Relaxed structures from a DFT study of Ce on Si's site in SiO2 (P3221)

They can include metastable forms and reference structures, such as a clean host or a free molecule. Learned potentials proposed many of the starting structures, and made any amorphous part.

A periodic cell (1 Ce, 48 O and 23 Si atoms, charge -3, net moment 1 μB), relaxed in DD-RSH-CAM:
72
Lattice="-4.9196 -8.521 0 -9.8392 0 0 0 0 -10.8317" pbc="T T T"
Si -8.596 -6.248 -10.753
O -9.5 -2.384 -10.612
Si -5.987 -1.853 -10.5
O -4.318 -2.111 -10.427
O -12.088 -5.704 -10.328
O -7.171 -5.957 -10.08
O -7.149 -2.914 -9.953
O -9.69 -6.475 -9.658
O -4.673 -6.548 -9.646
O -2.028 -2.592 -9.608
Si -8.563 -2.605 -9.321
Si -11.232 -6.389 -9.071
Si -3.512 -2.222 -9.076
O -5.927 -1.053 -9.07
Si -6.073 -6.261 -8.953
O -8.963 -3.907 -8.464
O -8.842 -1.383 -8.404
O -6.5 -7.573 -8.174
O -4.042 -3.389 -8.125
O -3.274 -0.966 -8.121
O -11.112 -5.165 -7.959
O -5.982 -5.062 -7.908
Ce -7.274 -0.142 -7.556
Si -9.957 -4.326 -7.309
Si -7.37 -8.489 -7.23
Si -5.086 -4.011 -7.104
O -13.714 -7.146 -6.644
O -10.632 -3.131 -6.499
O -8.41 -7.591 -6.43
O -6.037 -2.9 -6.448
O -9.104 -5.126 -6.207
O -1.552 -0.706 -6.139
O -4.307 -4.7 -5.894
O -6.517 -0.499 -5.479
Si -8.648 -6.408 -5.404
Si -3.836 -6.184 -5.45
Si -10.842 -2.007 -5.413
Si -6.049 -1.929 -5.145
O -12.219 -6.065 -4.766
O -9.464 -1.697 -4.678
O -7.317 -6.101 -4.595
O -4.543 -1.897 -4.63
O -9.763 -6.864 -4.38
O -2.057 -2.479 -4.304
O -4.805 -6.611 -4.227
O -7.065 -2.586 -4.077
Si -11.168 -6.567 -3.697
Si -6.171 -6.304 -3.499
Si -8.498 -2.202 -3.498
Si -3.446 -2.232 -3.549
O -9.154 -3.516 -2.896
O -11.61 -7.812 -2.834
O -3.927 -3.512 -2.764
O -10.923 -5.383 -2.67
O -6.512 -7.559 -2.574
O -6.074 -4.985 -2.631
O -3.298 -0.97 -2.586
O -8.446 -1.074 -2.386
Si -10.07 -4.322 -1.876
Si -5.113 -4.003 -1.782
Si -12.446 -8.503 -1.661
Si -7.417 -8.491 -1.65
O -11.186 -3.36 -1.249
O -5.923 -2.831 -1.166
O -13.409 -7.404 -0.999
O -9.077 -5.056 -0.87
O -8.409 -7.559 -0.834
O -4.37 -4.941 -0.735
O -1.586 -0.824 -0.659
O -6.575 -0.583 -0.577
Si -11.035 -2.271 -0.087
Si -3.681 -6.152 -0.008

A periodic cell (48 O and 24 Si atoms), relaxed in DD-RSH-CAM:
72
Lattice="-4.9196 -8.521 0 -9.8392 0 0 0 0 -10.8317" pbc="T T T"
O -12.031 -6.081 -10.119
O -7.123 -6.064 -10.145
O -9.587 -1.79 -10.129
O -4.662 -1.819 -10.117
O -9.573 -6.799 -9.726
O -4.662 -6.757 -9.733
O -7.13 -2.511 -9.739
O -2.2 -2.532 -9.735
Si -10.973 -6.537 -9.018
Si -6.066 -6.491 -9.034
Si -8.532 -2.256 -9.031
Si -3.594 -2.254 -9.018
O -11.451 -7.886 -8.321
O -6.535 -7.823 -8.308
O -9.01 -3.606 -8.338
O -4.059 -3.58 -8.282
O -5.937 -5.328 -7.954
O -10.836 -5.401 -7.91
O -8.394 -1.12 -7.922
O -3.446 -1.094 -7.937
Si -9.914 -4.297 -7.225
Si -5.015 -4.266 -7.215
Si -7.477 -0.026 -7.222
Si -2.53 -0.014 -7.216
O -13.31 -7.429 -6.554
O -8.386 -7.473 -6.492
O -10.838 -3.207 -6.525
O -5.936 -3.169 -6.529
O -8.985 -4.975 -6.124
O -4.129 -4.971 -6.094
O -6.591 -0.703 -6.086
O -1.597 -0.716 -6.134
Si -13.458 -6.317 -5.422
Si -8.524 -6.317 -5.404
Si -10.986 -2.067 -5.424
Si -6.089 -2.051 -5.408
O -12.055 -6.06 -4.717
O -7.122 -6.071 -4.697
O -9.599 -1.82 -4.69
O -4.683 -1.782 -4.71
O -9.592 -6.753 -4.304
O -4.665 -6.805 -4.324
O -7.131 -2.534 -4.308
O -2.229 -2.515 -4.346
Si -11.001 -6.513 -3.61
Si -6.059 -6.538 -3.607
Si -8.532 -2.278 -3.599
Si -3.622 -2.256 -3.623
O -11.478 -7.863 -2.916
O -6.541 -7.884 -2.91
O -9.004 -3.626 -2.9
O -4.106 -3.603 -2.927
O -10.875 -5.374 -2.5
O -5.907 -5.408 -2.496
O -8.388 -1.133 -2.502
O -3.465 -1.131 -2.506
Si -9.939 -4.298 -1.8
Si -4.994 -4.302 -1.807
Si -7.462 -0.041 -1.807
Si -2.55 -0.035 -1.807
O -13.299 -7.479 -1.089
O -8.392 -7.457 -1.122
O -10.846 -3.184 -1.117
O -5.921 -3.227 -1.091
O -9.036 -4.99 -0.687
O -4.053 -4.982 -0.717
O -6.527 -0.734 -0.719
O -1.646 -0.711 -0.685
Si -13.431 -6.325 0
Si -8.53 -6.331 -0.003
Si -10.99 -2.059 -0.002
Si -6.06 -2.074 -0.001

A periodic cell (1 Ce, 48 O and 23 Si atoms, charge +2), relaxed in HSE06:
72
Lattice="-4.9196 -8.521 0 -9.8392 0 0 0 0 -10.8317" pbc="T T T"
Si -10.818 -2.037 -10.573
O -12.015 -5.741 -10.275
O -7.234 -6.22 -10.191
O -7.202 -2.632 -9.995
O -4.792 -1.703 -9.996
O -9.721 -6.944 -9.765
O -2.253 -2.447 -9.704
O -4.631 -6.499 -9.622
O -9.596 -1.568 -9.481
Si -11.141 -6.521 -9.161
Si -6.147 -6.185 -9.072
Si -8.397 -2.602 -8.98
Si -3.632 -2.082 -8.962
O -12.065 -7.778 -8.692
O -9.044 -3.991 -8.578
O -6.086 -4.844 -8.213
O -3.36 -0.764 -8.072
O -6.329 -7.449 -8.029
O -3.993 -3.318 -7.991
O -10.943 -5.605 -7.849
Ce -13.8 -8.171 -7.738
O -7.985 -1.848 -7.484
Si -9.887 -4.539 -7.289
Si -4.938 -4.326 -7.186
Si -7.315 -8.445 -7.141
O -6.642 -1.53 -7.055
O -4.117 -5.641 -6.64
O -10.623 -3.332 -6.541
O -1.178 -0.8 -6.488
O -8.82 -5.185 -6.3
O -8.203 -7.706 -6.06
O -5.672 -3.675 -5.925
O -13.245 -7.883 -5.833
Si -11.08 -2.165 -5.551
Si -6.28 -2.24 -5.523
Si -13.394 -6.363 -5.258
Si -8.436 -6.324 -5.247
O -2.756 -2.409 -5.098
O -11.984 -5.773 -4.794
O -7.633 -2.331 -4.716
O -5.133 -1.494 -4.667
O -7.044 -5.912 -4.594
O -10.147 -1.908 -4.283
O -9.557 -6.518 -4.128
O -4.572 -6.398 -4.04
Si -3.823 -2.145 -3.911
Si -8.721 -2.109 -3.554
Si -11.014 -6.162 -3.55
Si -6.051 -6.324 -3.409
O -4.193 -3.551 -3.198
O -6.45 -7.733 -2.768
O -11.529 -7.476 -2.79
O -3.184 -1.21 -2.779
O -8.775 -3.443 -2.669
O -10.985 -4.876 -2.567
O -8.4 -0.851 -2.615
O -6.074 -5.18 -2.288
Si -5.032 -4.026 -1.899
Si -12.485 -8.282 -1.787
Si -2.37 -0.201 -1.833
Si -9.764 -4.258 -1.705
O -5.822 -2.739 -1.366
O -13.505 -7.233 -1.089
O -8.969 -5.467 -1.048
O -8.393 -7.99 -0.923
O -1.316 -0.884 -0.796
O -4.133 -4.625 -0.685
O -6.701 -0.446 -0.596
O -10.256 -3.312 -0.502
Si -8.619 -6.66 -0.07
Si -3.636 -6.01 -0.053
Si -6.103 -1.844 -0.074

A periodic cell (1 Ce, 48 O and 23 Si atoms, charge +1, net moment 1 μB), relaxed in HSE06:
72
Lattice="-4.9196 -8.521 0 -9.8392 0 0 0 0 -10.8317" pbc="T T T"
Si -8.55 -6.352 -10.791
O -11.945 -5.904 -10.282
O -7.12 -6.062 -10.085
O -4.867 -1.658 -10.028
O -7.232 -2.814 -9.939
O -2.341 -2.464 -9.9
O -9.642 -1.799 -9.914
O -9.587 -6.911 -9.693
O -4.543 -6.613 -9.591
Si -11.085 -6.682 -9.137
Si -8.592 -2.764 -9.096
Si -3.675 -2.153 -9.079
Si -6.029 -6.326 -8.971
O -11.866 -8.036 -8.76
O -9.247 -4.17 -8.688
O -4.051 -3.507 -8.304
O -6.29 -7.76 -8.23
O -3.392 -0.976 -8.013
Ce -13.633 -8.495 -7.782
O -11.028 -5.776 -7.791
O -5.961 -5.192 -7.839
O -8.387 -1.98 -7.703
Si -10.031 -4.607 -7.322
Si -5.022 -4.061 -7.154
Si -2.392 -0.033 -7.219
O -10.866 -3.404 -6.653
O -5.958 -2.879 -6.59
O -13.698 -7.088 -6.366
O -1.283 -0.857 -6.379
O -8.169 -7.581 -6.315
O -8.966 -5.101 -6.229
O -6.678 -0.473 -6.021
O -4.15 -4.591 -5.906
Si -10.889 -2.24 -5.547
Si -8.451 -6.33 -5.343
Si -6.039 -1.87 -5.35
Si -3.648 -5.967 -5.231
O -9.489 -1.978 -4.819
O -11.961 -5.892 -4.745
O -7.069 -5.882 -4.657
O -4.591 -1.613 -4.71
O -2.178 -2.519 -4.452
O -9.539 -6.774 -4.244
O -7.016 -2.351 -4.183
O -4.561 -6.429 -3.995
Si -3.543 -2.241 -3.65
Si -10.982 -6.468 -3.595
Si -8.505 -2.248 -3.576
Si -6.077 -6.344 -3.474
O -4.077 -3.631 -3.024
O -11.57 -7.818 -2.934
O -6.529 -7.79 -2.943
O -8.881 -3.639 -2.873
O -10.857 -5.342 -2.454
O -3.307 -1.195 -2.452
O -8.578 -1.025 -2.523
O -6.096 -5.244 -2.302
Si -7.39 -8.513 -1.797
Si -12.56 -8.437 -1.814
Si -9.878 -4.271 -1.774
Si -5.037 -4.13 -1.821
O -5.87 -2.87 -1.305
O -13.472 -7.274 -1.155
O -8.395 -7.465 -1.109
O -10.758 -3.086 -1.143
O -1.47 -0.557 -0.658
O -9.018 -4.966 -0.613
O -4.164 -4.746 -0.605
O -6.819 -0.594 -0.602
Si -3.588 -6.125 -0.026
Si -10.975 -1.985 -0.004
Si -6.202 -1.964 -0.029

A periodic cell (1 Ce, 48 O and 23 Si atoms, charge -3, net moment 1 μB), relaxed in HSE06:
72
Lattice="-4.9196 -8.521 0 -9.8392 0 0 0 0 -10.8317" pbc="T T T"
Si -8.597 -6.235 -10.757
O -9.483 -2.268 -10.592
O -4.309 -2.008 -10.469
Si -6.011 -1.817 -10.488
O -12.021 -5.7 -10.384
O -7.118 -5.998 -10.14
O -7.136 -2.949 -9.935
O -4.603 -6.589 -9.614
O -9.642 -6.541 -9.61
O -2.035 -2.587 -9.588
Si -8.564 -2.623 -9.289
Si -11.232 -6.45 -9.088
Si -3.552 -2.231 -9.075
Si -6.054 -6.339 -8.965
O -5.943 -1.077 -9.006
O -9.027 -3.985 -8.524
O -6.494 -7.714 -8.266
O -8.854 -1.467 -8.258
O -4.106 -3.498 -8.239
O -3.334 -1.062 -7.981
O -11.153 -5.264 -7.89
O -6.046 -5.167 -7.855
Ce -7.306 -0.122 -7.533
Si -10.017 -4.321 -7.307
Si -7.4 -8.493 -7.207
Si -5.116 -4.063 -7.124
O -13.786 -7.176 -6.637
O -10.75 -3.07 -6.595
O -8.434 -7.472 -6.515
O -6.07 -2.921 -6.484
O -9.138 -4.998 -6.115
O -1.593 -0.623 -6.025
O -4.271 -4.679 -5.892
Si -3.795 -6.184 -5.45
O -6.435 -0.465 -5.494
Si -8.604 -6.328 -5.403
Si -10.834 -1.99 -5.421
Si -5.995 -1.929 -5.176
O -12.115 -6.079 -4.847
O -9.383 -1.722 -4.773
O -7.198 -6.037 -4.682
O -4.446 -1.93 -4.724
O -9.642 -6.839 -4.292
O -1.972 -2.523 -4.24
O -4.69 -6.572 -4.133
O -6.986 -2.584 -4.052
Si -11.119 -6.584 -3.696
Si -3.419 -2.287 -3.558
Si -6.129 -6.304 -3.498
Si -8.466 -2.228 -3.527
O -9.138 -3.572 -2.955
O -11.584 -7.87 -2.87
O -3.95 -3.591 -2.807
O -6.533 -7.624 -2.669
O -10.98 -5.399 -2.615
O -3.351 -1.03 -2.556
O -6.126 -5.028 -2.532
O -8.495 -1.091 -2.391
Si -10.091 -4.3 -1.876
Si -5.142 -3.981 -1.758
Si -12.486 -8.487 -1.681
Si -7.463 -8.485 -1.679
O -11.188 -3.269 -1.281
O -5.946 -2.749 -1.205
O -13.463 -7.325 -1.101
O -8.489 -7.503 -0.937
O -9.099 -4.974 -0.802
O -4.387 -4.836 -0.625
O -1.615 -0.728 -0.608
O -6.667 -0.519 -0.504
Si -11.039 -2.199 -0.07
Si -3.662 -6.118 -0.018

A periodic cell (1 Ce, 48 O and 23 Si atoms, charge +2), relaxed in r2SCAN:
72
Lattice="-4.9196 -8.521 0 -9.8392 0 0 0 0 -10.8317" pbc="T T T"
Si -10.814 -2.033 -10.565
O -12.001 -5.747 -10.281
O -7.221 -6.206 -10.225
O -7.183 -2.644 -9.996
O -4.776 -1.708 -10.02
O -9.702 -6.944 -9.747
O -2.24 -2.451 -9.68
O -4.625 -6.476 -9.618
O -9.58 -1.569 -9.483
Si -11.138 -6.539 -9.16
Si -6.153 -6.179 -9.083
Si -8.389 -2.626 -8.99
Si -3.636 -2.092 -8.962
O -12.05 -7.813 -8.718
O -9.057 -4.013 -8.601
O -6.104 -4.848 -8.199
O -6.356 -7.453 -8.059
O -3.388 -0.777 -8.06
O -3.997 -3.338 -8
O -10.957 -5.616 -7.846
Ce -13.793 -8.19 -7.724
O -7.995 -1.892 -7.475
Si -9.897 -4.542 -7.297
Si -7.337 -8.436 -7.15
Si -4.943 -4.337 -7.175
O -6.633 -1.524 -7.063
O -4.124 -5.653 -6.618
O -10.626 -3.315 -6.574
O -1.189 -0.787 -6.501
O -8.826 -5.164 -6.292
O -8.219 -7.689 -6.063
O -5.666 -3.668 -5.914
O -13.218 -7.915 -5.785
Si -11.08 -2.159 -5.566
Si -6.273 -2.228 -5.516
Si -13.38 -6.38 -5.247
Si -8.428 -6.306 -5.241
O -2.754 -2.418 -5.102
O -11.967 -5.768 -4.806
O -7.62 -2.328 -4.699
O -5.12 -1.473 -4.666
O -7.019 -5.91 -4.604
O -10.142 -1.897 -4.299
O -9.537 -6.497 -4.101
O -4.549 -6.398 -4.015
Si -3.82 -2.15 -3.911
Si -8.723 -2.104 -3.55
Si -11.01 -6.158 -3.549
Si -6.039 -6.325 -3.405
O -4.207 -3.561 -3.21
O -6.454 -7.736 -2.774
O -11.526 -7.474 -2.788
O -3.173 -1.236 -2.763
O -8.784 -3.449 -2.676
O -11.007 -4.869 -2.567
O -8.414 -0.849 -2.598
O -6.08 -5.183 -2.278
Si -5.043 -4.018 -1.9
Si -12.496 -8.269 -1.784
Si -2.368 -0.206 -1.83
Si -9.776 -4.259 -1.706
O -5.836 -2.719 -1.391
O -13.518 -7.208 -1.098
O -8.99 -5.476 -1.052
O -8.402 -7.997 -0.927
O -1.313 -0.87 -0.781
O -4.139 -4.596 -0.675
O -6.713 -0.43 -0.584
O -10.26 -3.308 -0.505
Si -8.617 -6.663 -0.074
Si -3.634 -5.989 -0.053
Si -6.101 -1.834 -0.084

A periodic cell (48 O and 24 Si atoms), relaxed in HSE06:
72
Lattice="-4.9196 -8.521 0 -9.8392 0 0 0 0 -10.8317" pbc="T T T"
Si -8.515 -6.31 -10.819
Si -6.02 -2.028 -10.822
O -7.063 -6.055 -10.178
O -11.969 -6.04 -10.18
O -9.48 -1.84 -10.212
O -4.552 -1.819 -10.195
O -9.518 -6.811 -9.661
O -4.591 -6.768 -9.676
O -2.097 -2.532 -9.659
O -7.014 -2.5 -9.645
Si -10.968 -6.533 -9.016
Si -6.04 -6.524 -9.021
Si -8.482 -2.284 -9.027
Si -3.551 -2.286 -9.019
O -11.495 -7.899 -8.352
O -6.539 -7.899 -8.353
O -8.971 -3.664 -8.361
O -4.05 -3.66 -8.346
O -10.873 -5.395 -7.878
O -5.968 -5.382 -7.887
O -8.458 -1.137 -7.895
O -3.496 -1.145 -7.882
Si -9.928 -4.274 -7.218
Si -5.022 -4.268 -7.214
Si -7.533 -0.008 -7.22
Si -2.567 -0.013 -7.215
O -13.393 -7.389 -6.582
O -8.436 -7.402 -6.575
O -10.85 -3.118 -6.585
O -5.942 -3.106 -6.586
O -1.647 -0.638 -6.05
O -9.021 -4.909 -6.047
O -4.144 -4.904 -6.022
O -6.627 -0.643 -6.05
Si -13.447 -6.289 -5.404
Si -8.508 -6.294 -5.407
Si -10.976 -2.023 -5.409
Si -6.076 -2.013 -5.412
O -11.981 -6.061 -4.778
O -7.056 -6.066 -4.758
O -9.561 -1.77 -4.693
O -4.646 -1.713 -4.715
O -9.522 -6.793 -4.258
O -7.09 -2.557 -4.285
O -2.191 -2.558 -4.311
O -4.594 -6.793 -4.233
Si -10.977 -6.552 -3.615
Si -6.05 -6.55 -3.595
Si -8.517 -2.301 -3.586
Si -3.613 -2.277 -3.612
O -11.493 -7.931 -2.968
O -4.143 -3.657 -2.979
O -6.556 -7.925 -2.937
O -9.027 -3.684 -2.946
O -10.91 -5.434 -2.455
O -5.988 -5.424 -2.443
O -8.395 -1.202 -2.413
O -3.479 -1.187 -2.431
Si -9.971 -4.306 -1.797
Si -5.048 -4.287 -1.804
Si -7.476 -0.039 -1.79
Si -2.562 -0.038 -1.782
O -10.907 -3.156 -1.167
O -13.342 -7.431 -1.141
O -8.437 -7.438 -1.136
O -5.979 -3.155 -1.141
O -4.092 -4.916 -0.667
O -9.048 -4.936 -0.636
O -1.622 -0.655 -0.625
O -6.519 -0.64 -0.638
Si -13.418 -6.29 -0.003
Si -10.946 -2.044 -0.001

A periodic cell (1 Ce, 48 O and 23 Si atoms, charge +2), relaxed in DD-RSH-CAM:
72
Lattice="-4.9196 -8.521 0 -9.8392 0 0 0 0 -10.8317" pbc="T T T"
Si -10.868 -2.108 -10.62
O -12.007 -5.755 -10.296
O -7.192 -6.244 -10.07
O -4.813 -1.653 -9.988
O -7.198 -2.608 -9.864
O -9.698 -6.861 -9.82
O -4.572 -6.546 -9.668
O -2.303 -2.45 -9.741
O -9.636 -1.666 -9.544
Si -11.111 -6.5 -9.204
Si -6.032 -6.204 -9.05
Si -8.457 -2.642 -8.958
Si -3.627 -1.979 -8.989
O -11.992 -7.766 -8.752
O -9.074 -4.004 -8.508
O -5.904 -4.848 -8.258
O -3.239 -0.624 -8.231
O -6.163 -7.438 -7.982
O -10.947 -5.605 -7.891
O -4.038 -3.092 -7.923
Ce -13.676 -8.226 -7.797
O -8.101 -1.896 -7.447
Si -9.929 -4.57 -7.253
Si -7.222 -8.429 -7.192
Si -4.901 -4.196 -7.184
O -6.842 -1.432 -6.99
O -4 -5.36 -6.539
O -10.678 -3.403 -6.485
O -1.204 -0.891 -6.55
O -8.898 -5.25 -6.274
O -8.098 -7.692 -6.124
O -5.82 -3.602 -6.039
O -13.342 -7.725 -5.935
Si -1.269 -2.189 -5.558
Si -6.349 -2.207 -5.52
Si -8.459 -6.389 -5.264
Si -13.42 -6.262 -5.26
O -2.755 -2.378 -5.03
O -12.007 -5.846 -4.686
O -5.15 -1.51 -4.723
O -7.632 -2.318 -4.641
O -7.146 -5.938 -4.521
O -10.135 -1.904 -4.346
O -9.603 -6.689 -4.213
O -4.648 -6.352 -4.109
Si -3.856 -2.079 -3.903
Si -10.99 -6.299 -3.536
Si -8.768 -2.104 -3.548
Si -6.078 -6.318 -3.414
O -4.244 -3.435 -3.139
O -11.496 -7.592 -2.767
O -3.249 -1.087 -2.818
O -6.413 -7.713 -2.734
O -8.869 -3.404 -2.652
O -8.451 -0.855 -2.624
O -10.856 -5.069 -2.526
O -6.048 -5.165 -2.329
Si -5.032 -4.038 -1.881
Si -12.489 -8.352 -1.79
Si -2.364 -0.181 -1.847
Si -9.735 -4.311 -1.682
O -5.846 -2.856 -1.219
O -13.442 -7.27 -1.095
O -8.812 -5.386 -0.989
O -8.287 -7.918 -0.89
O -1.367 -0.993 -0.868
O -4.104 -4.703 -0.751
O -6.763 -0.561 -0.613
O -10.335 -3.404 -0.512
Si -3.595 -6.048 -0.089
Si -8.532 -6.608 -0.039
Si -6.13 -1.887 -0.011

A periodic cell (1 Ce, 48 O and 23 Si atoms, charge +1, net moment 1 μB), relaxed in DD-RSH-CAM:
72
Lattice="-4.9196 -8.521 0 -9.8392 0 0 0 0 -10.8317" pbc="T T T"
Si -8.549 -6.381 -10.783
Si -11.001 -2.024 -10.827
O -11.999 -5.869 -10.274
O -7.168 -6.098 -10.011
O -7.308 -2.761 -9.964
O -2.415 -2.44 -9.952
O -4.932 -1.669 -9.953
O -9.718 -1.815 -9.868
O -9.648 -6.878 -9.745
O -4.577 -6.618 -9.627
Si -11.112 -6.627 -9.166
Si -8.622 -2.726 -9.078
Si -3.69 -2.113 -9.074
Si -6.026 -6.316 -8.963
O -11.912 -7.948 -8.794
O -9.226 -4.13 -8.656
O -6.241 -7.716 -8.167
O -4.025 -3.424 -8.243
O -3.332 -0.916 -8.077
O -5.888 -5.16 -7.892
Ce -13.638 -8.445 -7.824
O -11.012 -5.728 -7.843
O -8.385 -1.915 -7.734
Si -9.998 -4.618 -7.326
Si -4.984 -4.06 -7.151
Si -2.346 -0.041 -7.219
O -10.787 -3.449 -6.59
O -5.932 -2.935 -6.546
O -1.259 -0.919 -6.441
O -8.102 -7.644 -6.264
O -13.648 -7.154 -6.334
O -8.948 -5.208 -6.296
O -6.653 -0.548 -6.071
O -4.129 -4.657 -5.951
Si -10.895 -2.254 -5.55
Si -8.469 -6.387 -5.353
Si -6.061 -1.918 -5.342
Si -3.665 -6.012 -5.244
O -12.02 -5.916 -4.689
O -9.563 -1.985 -4.741
O -4.658 -1.636 -4.664
O -7.15 -5.913 -4.607
O -2.247 -2.487 -4.535
O -9.604 -6.792 -4.314
O -7.081 -2.368 -4.227
O -4.632 -6.406 -4.05
Si -3.554 -2.214 -3.665
Si -10.987 -6.448 -3.596
Si -8.519 -2.22 -3.563
Si -6.105 -6.312 -3.474
O -4.063 -3.571 -2.99
O -11.542 -7.755 -2.869
O -6.506 -7.724 -2.87
O -8.863 -3.561 -2.793
O -8.516 -0.977 -2.564
O -10.778 -5.3 -2.516
O -3.26 -1.148 -2.52
O -6.078 -5.178 -2.362
Si -7.356 -8.52 -1.793
Si -12.522 -8.433 -1.806
Si -9.838 -4.275 -1.758
Si -5.022 -4.115 -1.83
O -5.824 -2.898 -1.228
O -13.432 -7.317 -1.107
O -10.728 -3.161 -1.058
O -8.338 -7.518 -1.041
O -8.982 -5.029 -0.655
O -4.173 -4.805 -0.664
O -1.45 -0.636 -0.71
O -6.793 -0.63 -0.634
Si -3.607 -6.14 -0.038
Si -6.217 -1.973 -0.007

A periodic cell (1 Ce, 48 O and 23 Si atoms, charge +2), relaxed in r2SCAN:
72
Lattice="-4.9196 -8.521 0 -9.8392 0 0 0 0 -10.8317" pbc="T T T"
Si -10.828 -2.039 -10.584
O -11.941 -5.753 -10.308
O -7.149 -6.26 -10.213
O -4.753 -1.667 -10.076
O -7.134 -2.643 -9.889
O -9.65 -6.942 -9.739
O -2.235 -2.424 -9.659
O -4.548 -6.473 -9.636
O -9.566 -1.626 -9.516
Si -11.102 -6.559 -9.178
Si -6.063 -6.179 -9.088
Si -8.403 -2.683 -8.966
Si -3.636 -2.013 -8.981
O -12.012 -7.847 -8.77
O -9.075 -4.076 -8.602
O -6.05 -4.838 -8.222
O -3.377 -0.658 -8.138
O -6.252 -7.443 -8.044
O -4.037 -3.203 -7.972
O -10.957 -5.683 -7.826
Ce -13.724 -8.272 -7.748
O -8.079 -2.03 -7.387
Si -9.93 -4.576 -7.286
Si -7.302 -8.397 -7.181
Si -4.941 -4.26 -7.179
O -6.785 -1.41 -6.999
O -4.066 -5.505 -6.587
O -10.699 -3.335 -6.636
O -1.219 -0.819 -6.534
O -8.895 -5.129 -6.206
O -8.172 -7.633 -6.101
O -5.759 -3.601 -5.971
O -13.288 -7.851 -5.811
Si -1.27 -2.183 -5.604
Si -6.298 -2.168 -5.497
Si -13.372 -6.308 -5.257
Si -8.42 -6.298 -5.218
O -2.759 -2.456 -5.085
O -11.914 -5.827 -4.794
O -5.094 -1.419 -4.721
O -7.013 -5.878 -4.59
O -7.571 -2.274 -4.577
O -10.129 -1.904 -4.377
O -9.499 -6.593 -4.068
O -4.528 -6.339 -4.016
Si -3.833 -2.125 -3.922
Si -10.991 -6.293 -3.535
Si -8.774 -2.124 -3.531
Si -6.021 -6.313 -3.406
O -4.277 -3.512 -3.21
O -11.544 -7.65 -2.867
O -6.424 -7.744 -2.81
O -3.165 -1.22 -2.779
O -8.895 -3.509 -2.734
O -11.013 -5.069 -2.472
O -8.539 -0.899 -2.515
O -6.068 -5.207 -2.243
Si -5.059 -4.013 -1.882
Si -2.357 -0.185 -1.851
Si -12.539 -8.318 -1.79
Si -9.811 -4.315 -1.693
O -5.904 -2.756 -1.352
O -13.484 -7.162 -1.154
O -8.391 -7.945 -0.976
O -8.903 -5.394 -0.964
O -1.327 -0.854 -0.776
O -4.101 -4.57 -0.683
O -10.347 -3.322 -0.552
O -6.778 -0.458 -0.564
Si -8.564 -6.646 -0.059
Si -3.58 -5.969 -0.08
Si -6.122 -1.84 -0.059

A periodic cell (1 Ce, 48 O and 23 Si atoms, charge +1, atomic moments summing to 0.8 μB), relaxed in r2SCAN:
72
Lattice="-4.9196 -8.521 0 -9.8392 0 0 0 0 -10.8317" pbc="T T T"
Si -8.487 -6.31 -10.778
O -9.465 -2.087 -10.425
O -11.935 -6.179 -10.226
O -4.615 -1.744 -10.201
O -7.111 -6.031 -9.988
O -2.141 -2.644 -9.797
O -9.52 -6.96 -9.709
O -7.031 -2.644 -9.681
O -4.571 -6.51 -9.611
Si -8.562 -2.606 -9.198
Si -10.966 -6.695 -9.057
Si -3.527 -2.204 -9.102
Si -5.981 -6.279 -8.885
O -9.07 -4.002 -8.558
O -11.675 -8.088 -8.456
O -4.052 -3.446 -8.229
O -6.183 -7.681 -8.062
O -3.249 -0.959 -8.112
O -8.802 -1.542 -8.009
O -10.871 -5.686 -7.812
O -5.984 -5.11 -7.776
Si -9.953 -4.47 -7.284
Si -7.318 -8.485 -7.219
Si -5.129 -3.905 -7.122
O -13.344 -6.479 -6.771
O -6.102 -2.706 -6.667
Ce -8.704 0.001 -6.726
O -10.896 -3.309 -6.649
O -8.316 -7.491 -6.475
O -1.399 -0.744 -6.177
O -8.996 -4.972 -6.093
O -4.354 -4.33 -5.741
O -6.881 -0.4 -5.738
Si -10.949 -2.199 -5.483
Si -8.584 -6.346 -5.363
Si -3.674 -5.733 -5.344
Si -6.14 -1.777 -5.333
O -9.466 -1.935 -4.85
O -4.635 -1.581 -4.768
O -7.229 -6.04 -4.566
O -4.697 -6.716 -4.509
O -12.124 -5.707 -4.545
O -9.756 -6.876 -4.4
O -2.196 -2.506 -4.365
O -7.007 -2.526 -4.172
Si -3.624 -2.191 -3.662
Si -11.11 -6.554 -3.594
Si -6.05 -6.546 -3.603
Si -8.498 -2.382 -3.584
O -6.419 -7.982 -2.978
O -11.741 -7.917 -3.009
O -9.004 -3.782 -2.975
O -4.137 -3.58 -3.037
O -8.58 -1.228 -2.455
O -3.463 -1.113 -2.474
O -5.842 -5.47 -2.431
O -10.795 -5.62 -2.33
Si -9.939 -4.383 -1.791
Si -4.965 -4.258 -1.836
Si -7.653 -0.073 -1.795
Si -2.478 -0.022 -1.813
O -10.982 -3.242 -1.329
O -8.254 -7.344 -1.163
O -5.943 -3.182 -1.156
O -13.5 -7.478 -1.079
O -3.937 -4.857 -0.738
O -6.664 -0.706 -0.676
O -1.587 -0.705 -0.656
O -9.029 -4.912 -0.557
Si -10.977 -2.159 -0.136
Si -13.421 -6.254 -0.024
Si -6.065 -2.053 -0.01
